Hexagonal La6InPb2 from first principles

This crystal was built from La6InSn2 (P-62m) by replacing Sn by Pb.

How was it computed?
We optimised the atoms and lattice with plane-wave r2SCAN in our DFT code, keeping the symmetry. For comparison we relaxed it with the hybrid HSE06 (our DFT code), PBEsol (our DFT code) and the machine-learned potential PET-OMat-S.

Computing times, on virtual CPUs of a shared AMD EPYC server
Method | k-points | One run
r2SCAN (our DFT code) | 4×4×7 | 64 s on 1 CPU
r2SCAN (VASP) | 4×4×7 | not given
PBEsol (our DFT code) | 4×4×7 | 48 s on 1 CPU
r2SCAN+SOC (our DFT code) | 4×4×7 | 95 s on 2 CPUs
HSE06 (our DFT code) | 4×4×7 | 67 s on 6 CPUs
PET-OMat-S | n/a | under 1 s on 1 CPU
One run is the wall time to compute the 9-atom cell from scratch, at fixed geometry with those k-points, plus any analysis of its bands, orbitals and charges, which differs between methods.

HSE06 tends to make a metal's bands too wide and its moments too large, so a GGA is often nearer to measurement. The density of states is a broadened average over interpolated bands, and can be 20% or more from the value at the Fermi level itself.

Where are the atoms?
The crystal is hexagonal (P-62m). Its primitive cell in POSCAR format:
La6InPb2
1.0
8.8506 0 0
-4.4253 7.6648 0
0 0 4.5824
In Pb La
1 2 6
Direct
0 0 0
0.3333 0.6667 0.5
0.6667 0.3333 0.5
0.4115 0 0
0.5885 0.5885 0
0 0.4115 0
0.7298 0 0.5
0.2702 0.2702 0.5
0 0.7298 0.5

What does the calculation predict?
Formation energy (eV/atom): r2SCAN gives −0.573, HSE06 gives −0.564, PBEsol gives −0.445, PET-OMat-S gives −0.436
Volume per atom (Å³): r2SCAN gives 34.54, HSE06 gives 34.55, PBEsol gives 32.62, PET-OMat-S gives 34.68
Bulk modulus (GPa): PBEsol gives 46, PET-OMat-S gives 37
Density of states at E_F (states/eV per atom): r2SCAN gives 1.34, HSE06 gives 1.04, PBEsol gives 1.35
Shear modulus (GPa): PBEsol gives 13, PET-OMat-S gives 11
Debye temperature from elasticity (K): PBEsol gives 138, PET-OMat-S gives 127

It has no band gap in r2SCAN, and the states at the Fermi level are mainly La d. It has none in HSE06 either. PBEsol+D3(BJ) in the program GPAW has no result, as it didn't converge within the allowed steps.

What is known of its stability?
At 0 K, PET-OMat-S finds no imaginary vibration in a supercell of 72 atoms.